Relaxed structures: Ca2CuO3

In Ca2CuO3, one Cu atom in 5 was replaced by Li or In. All runs used one cell of 30 atoms, in which the atoms and the lattice relaxed.

Ca2CuO3 (Immm), relaxed in HISS:
{"group": "Immm", "cell": {"a": 3.24, "b": 3.783, "c": 12.077}, "sites": [["Ca", "4i", 0, 0, 0.3505], ["Cu", "2a", 0, 0, 0], ["O", "2d", 0, 0.5, 0], ["O", "4i", 0, 0, 0.1594]]}

Li substituting for Cu in Ca2CuO3 (Immm), 1 in 5, relaxed in r2SCAN:
{"group": "C2/m", "cell": {"a": 10.429, "b": 12.172, "c": 7.49, "beta": 129.03}, "sites": [["Ca", "4g", 0, 0.3517, 0], ["Ca", "8j", 0.0959, 0.1494, 0.3895], ["Ca", "8j", 0.2074, 0.3503, 0.8041], ["Cu", "4i", 0.1012, 0.5, 0.4035], ["Cu", "4i", 0.2016, 0, 0.7995], ["Li", "2a", 0, 0, 0], ["O", "2c", 0, 0, 0.5], ["O", "4g", 0, 0.1687, 0], ["O", "4i", 0.0987, 0.5, 0.8931], ["O", "4i", 0.2, 0, 0.3017], ["O", "8j", 0.0997, 0.3422, 0.401], ["O", "8j", 0.1997, 0.1574, 0.8001]]}

Li substituting for Cu in Ca2CuO3 (Immm), 1 in 5, relaxed in PBEsol:
{"group": "C2/m", "cell": {"a": 10.382, "b": 12.084, "c": 7.457, "beta": 128.93}, "sites": [["Ca", "4g", 0, 0.3519, 0], ["Ca", "8j", 0.0958, 0.1495, 0.3894], ["Ca", "8j", 0.2073, 0.3503, 0.804], ["Cu", "4i", 0.1014, 0.5, 0.4038], ["Cu", "4i", 0.2019, 0, 0.7995], ["Li", "2a", 0, 0, 0], ["O", "2c", 0, 0, 0.5], ["O", "4g", 0, 0.1687, 0], ["O", "4i", 0.099, 0.5, 0.8929], ["O", "4i", 0.1995, 0, 0.3012], ["O", "8j", 0.0999, 0.3417, 0.4012], ["O", "8j", 0.1997, 0.1578, 0.8002]]}

Li substituting for Cu in Ca2CuO3 (Immm), 1 in 5, relaxed in HSE06:
{"group": "C2/m", "cell": {"a": 10.453, "b": 12.181, "c": 7.505, "beta": 129.0}, "sites": [["Ca", "4g", 0, 0.3513, 0], ["Ca", "8j", 0.0951, 0.1495, 0.3889], ["Ca", "8j", 0.2084, 0.35, 0.8053], ["Cu", "4i", 0.102, 0.5, 0.4046], ["Cu", "4i", 0.2019, 0, 0.8007], ["Li", "2a", 0, 0, 0], ["O", "2c", 0, 0, 0.5], ["O", "4g", 0, 0.1687, 0], ["O", "4i", 0.0959, 0.5, 0.8895], ["O", "4i", 0.2, 0, 0.302], ["O", "8j", 0.1004, 0.3433, 0.4018], ["O", "8j", 0.1999, 0.1576, 0.8011]]}

Li substituting for Cu in Ca2CuO3 (Immm), 1 in 5, relaxed in HISS:
{"group": "C2/m", "cell": {"a": 10.405, "b": 12.15, "c": 7.471, "beta": 128.94}, "sites": [["Ca", "4g", 0, 0.3513, 0], ["Ca", "8j", 0.0949, 0.1496, 0.3892], ["Ca", "8j", 0.2087, 0.3499, 0.8059], ["Cu", "4i", 0.102, 0.5, 0.4044], ["Cu", "4i", 0.2022, 0, 0.8009], ["Li", "2a", 0, 0, 0], ["O", "2c", 0, 0, 0.5], ["O", "4g", 0, 0.1685, 0], ["O", "4i", 0.0946, 0.5, 0.888], ["O", "4i", 0.201, 0, 0.3035], ["O", "8j", 0.1003, 0.3443, 0.4018], ["O", "8j", 0.2003, 0.1575, 0.801]]}

In substituting for Cu in Ca2CuO3 (Immm), 1 in 5, relaxed in r2SCAN:
{"group": "C2/m", "cell": {"a": 10.441, "b": 12.317, "c": 7.539, "beta": 127.57}, "sites": [["Ca", "4g", 0, 0.3533, 0], ["Ca", "8j", 0.1095, 0.15, 0.4171], ["Ca", "8j", 0.1897, 0.3462, 0.7912], ["Cu", "4i", 0.0926, 0.5, 0.3934], ["Cu", "4i", 0.1957, 0, 0.8033], ["In", "2a", 0, 0, 0], ["O", "2c", 0, 0, 0.5], ["O", "4g", 0, 0.1689, 0], ["O", "4i", 0.1037, 0.5, 0.9004], ["O", "4i", 0.2089, 0, 0.3134], ["O", "8j", 0.0977, 0.3358, 0.3982], ["O", "8j", 0.1982, 0.1589, 0.8006]]}

In substituting for Cu in Ca2CuO3 (Immm), 1 in 5, relaxed in PBEsol:
{"group": "C2/m", "cell": {"a": 10.396, "b": 12.214, "c": 7.511, "beta": 127.42}, "sites": [["Ca", "4g", 0, 0.354, 0], ["Ca", "8j", 0.1095, 0.1499, 0.4172], ["Ca", "8j", 0.1898, 0.3463, 0.7913], ["Cu", "4i", 0.0923, 0.5, 0.3936], ["Cu", "4i", 0.1952, 0, 0.8034], ["In", "2a", 0, 0, 0], ["O", "2c", 0, 0, 0.5], ["O", "4g", 0, 0.1703, 0], ["O", "4i", 0.104, 0.5, 0.9004], ["O", "4i", 0.2095, 0, 0.3145], ["O", "8j", 0.0975, 0.336, 0.3982], ["O", "8j", 0.1979, 0.1591, 0.8001]]}

In substituting for Cu in Ca2CuO3 (Immm), 1 in 5, relaxed in HSE06:
{"group": "C2/m", "cell": {"a": 10.475, "b": 12.339, "c": 7.566, "beta": 127.64}, "sites": [["Ca", "4g", 0, 0.3524, 0], ["Ca", "8j", 0.1107, 0.1499, 0.4181], ["Ca", "8j", 0.1878, 0.3457, 0.7888], ["Cu", "4i", 0.0925, 0.5, 0.3931], ["Cu", "4i", 0.1967, 0, 0.8023], ["In", "2a", 0, 0, 0], ["O", "2c", 0, 0, 0.5], ["O", "4g", 0, 0.1678, 0], ["O", "4i", 0.1046, 0.5, 0.902], ["O", "4i", 0.2069, 0, 0.3111], ["O", "8j", 0.0972, 0.3343, 0.3983], ["O", "8j", 0.1986, 0.1578, 0.8002]]}

In substituting for Cu in Ca2CuO3 (Immm), 1 in 5, relaxed in HISS:
{"group": "C2/m", "cell": {"a": 10.417, "b": 12.338, "c": 7.525, "beta": 127.65}, "sites": [["Ca", "4g", 0, 0.352, 0], ["Ca", "8j", 0.1109, 0.1501, 0.4175], ["Ca", "8j", 0.1874, 0.3455, 0.788], ["Cu", "4i", 0.0925, 0.5, 0.3927], ["Cu", "4i", 0.1969, 0, 0.8012], ["In", "2a", 0, 0, 0], ["O", "2c", 0, 0, 0.5], ["O", "4g", 0, 0.1668, 0], ["O", "4i", 0.1058, 0.5, 0.9035], ["O", "4i", 0.2062, 0, 0.3098], ["O", "8j", 0.0972, 0.3336, 0.398], ["O", "8j", 0.1981, 0.1567, 0.8002]]}
